Trigonal Mg6HgS7 from first principles

This crystal was modelled from Mg6ZnO7 (R-3m; itself made from MgO by substitution) by replacing O by S, then replacing Zn by Hg.

How was it computed?
PBE: plane-wave DFT (VASP), gave the structure
MACE-MPA-0: machine-learned potential, relaxed for itself

Computing times, on virtual CPUs of a shared server
Method | k-points | One run
PBE (VASP) | 9×9×9 | 2.7 min on 8 CPUs
MACE-MPA-0 | n/a | under 1 s on 1 CPU
One run is the wall time to compute the 14-atom cell from scratch, at fixed geometry with those k-points, plus any analysis of its bands, orbitals and charges, which differs between methods.

A machine-learned potential finds that this structure, once disturbed, distorts and gains at least 23 meV per atom. Spin-orbit coupling is left out of the properties listed below, though the crystal holds Hg. The formation energy's elemental references include the S8 molecule.

Where are the atoms?
The crystal is trigonal, R-3m (No. 166, hexagonal axes), with a = 3.731 Å, c = 64.175 Å. Its sites are S 6c (0, 0, 0.2134), 3b (0, 0, 1/2), 6c (0, 0, 0.0732), 6c (0, 0, 0.3602); Mg 6c (0, 0, 0.4299), 6c (0, 0, 0.1433), 6c (0, 0, 0.2835); Hg 3a (0, 0, 0). Mg has 6 S at 2.61 to 2.63 Å; Hg has 6 S at 2.76 Å.

What does the calculation predict?
Property | Method and value
Band gap (eV) | PBE gives 0.89
Formation energy (eV/atom) | PBE gives −1.196, MACE-MPA-0 gives −1.199
Volume per atom (Å³) | PBE gives 18.42, MACE-MPA-0 gives 18.49
Harmonic-mean electron mass (m_e) | PBE gives 0.483
Harmonic-mean hole mass (m_e) | PBE gives 0.86

In PBE the gap is indirect; the valence edge is mainly S p; the conduction edge is mainly Hg s and S p.

What is known of its stability?
At 0 K, MACE-MPA-0 finds it unstable, with imaginary vibration at the zone centre (down to 44i cm⁻¹).